Computed properties of MgSn4Te5 (R-3m)

The starting structure is a calculated one from the Alexandria database (agm006089691).

How was it computed?
The geometry is from r2SCAN (our DFT code, 500 eV cutoff) under symmetry constraints. Single-point runs followed with the hybrid HSE06 (our DFT code). Values from PBEsol (our DFT code) and the machine-learned potential PET-MAD-S 1.6 follow a separate relaxation.

Computing times, on virtual CPUs of a shared AMD EPYC server
Method | k-points | One run
r2SCAN (our DFT code) | 7×7×7 | 79 s on 2 CPUs
r2SCAN (VASP) | 7×7×7 | not given
PBEsol (our DFT code) | 7×7×7 | 84 s on 1 CPU
SCAN+rVV10 (VASP) | 7×7×7 | not given
revTPSS (VASP) | 7×7×7 | not given
HSE06 (our DFT code) | 4×4×4 | 71 s on 4 CPUs
HSE03 (our DFT code) | 4×4×4 | 64 s on 4 CPUs
PET-MAD-S 1.6 | n/a | under 1 s on 1 CPU
One run is the wall time to compute the 10-atom cell from scratch, at fixed geometry with those k-points, plus any analysis of its bands, orbitals and charges, which differs between methods. Semilocal runs correct the energies, forces and stresses of HSE06 (our DFT code) and HSE03 (our DFT code) for a coarse k-mesh, and a single run's time leaves them out.

Spin-orbit coupling is left out of the properties listed below, though the crystal holds Te. The HSE06 k-mesh is coarse, which can put its gap about 0.1 eV off.

Where are the atoms?
The crystal is trigonal (R-3m). Its primitive cell in fractional coordinates:
a, b, c = 4.458, 4.458, 18.346 Å; α, β, γ = 90°, 96.98°, 120°
Mg 0 0 0
Sn 0.4015 0.2007 0.6022
Sn 0.5985 0.7993 0.3978
Sn 0.796 0.398 0.194
Sn 0.204 0.602 0.806
Te 0 0.5 0.5
Te 0.1971 0.0986 0.2957
Te 0.8029 0.9014 0.7043
Te 0.6075 0.3037 0.9112
Te 0.3925 0.6963 0.0888

Mg has 6 Te at 3.04 Å; Sn has 6 Te at 3.17 to 3.21 Å.

What does the calculation predict?
Property | r2SCAN | HSE06 | PBEsol | PET-MAD-S 1.6
Band gap (eV) | 0.10 | 0.27 | 0.00 | n/a
Formation energy (eV/atom) | −0.391 | n/a | −0.387 | −0.414
Volume per atom (Å³) | 31.26 | n/a | 30.17 | 31.32
Bulk modulus (GPa) | n/a | n/a | 47 | 39
Shear modulus (GPa) | n/a | n/a | 26 | 22
Debye temperature from elasticity (K) | n/a | n/a | 218 | 199
Highest TO phonon at Γ (cm⁻¹) | n/a | n/a | 199 | 199

What is known of its stability?
At 0 K, PBEsol finds no imaginary vibration at the zone centre.